CuGaSiO4 (C2/m)

The starting structure is that of Mg2SiO4 (P-3m1), with Mg replaced by equal parts of Cu and Ga in one ordered arrangement.

How was it computed?
r2SCAN: meta-GGA DFT (VASP), gave the structure
HSE06: hybrid DFT (VASP), at the r2SCAN geometry
PBEsol: plane-wave DFT (VASP), relaxed for itself

Computing times, on virtual CPUs of a shared Intel Xeon server
Method | k-points | One run
r2SCAN (VASP) | 6×6×6 | 5.1 min on 8 CPUs
PBEsol (VASP) | 6×6×6 | 3.4 min on 2 CPUs
LAK (VASP) | 6×6×6 | 11 min on 4 CPUs
HSE06 (VASP) | 3×3×3 | 3.6 min on 16 CPUs
One run is the wall time to compute the 14-atom cell from scratch, at fixed geometry with those k-points, plus any analysis of its bands, orbitals and charges, which differs between methods.

A machine-learned potential finds that this structure, once disturbed, distorts and gains at least 104 meV per atom.

Where are the atoms?
The crystal is monoclinic (C2/m). Its primitive cell in POSCAR format:
CuGaSiO4
1.0
5.1018 -2.8036 0.0056
5.1018 2.8036 0.0056
0.014 0 4.9844
O Si Cu Ga
8 2 2 2
Direct
0.3489 0.3489 0.2618
0.8027 0.3595 0.2213
0.6511 0.6511 0.7382
0.8177 0.8177 0.1522
0.3595 0.8027 0.2213
0.1973 0.6405 0.7787
0.1823 0.1823 0.8478
0.6405 0.1973 0.7787
0.3359 0.3359 0.9366
0.6641 0.6641 0.0634
0 0.5 0.5
0.5 0 0.5
0.5 0.5 0.5
0 0 0

Ga has 6 O at 1.95 to 2.08 Å; Cu has 6 O at 2.09 to 2.33 Å; Si has 4 O at 1.63 to 1.70 Å.

What does the calculation predict?
Band gap (eV): r2SCAN gives 0.30, HSE06 gives 1.51, PBEsol gives 0.21
Formation energy (eV/atom): r2SCAN gives −1.882, PBEsol gives −1.755
Volume per atom (Å³): r2SCAN gives 10.18, PBEsol gives 10.18
Harmonic-mean electron mass (m_e): r2SCAN gives 1.188

In r2SCAN the valence edge is mainly Cu d; the conduction edge is mainly Cu d. The machine-learned potential MACE-MPA-0 has no result, as it relaxes the crystal to another structure.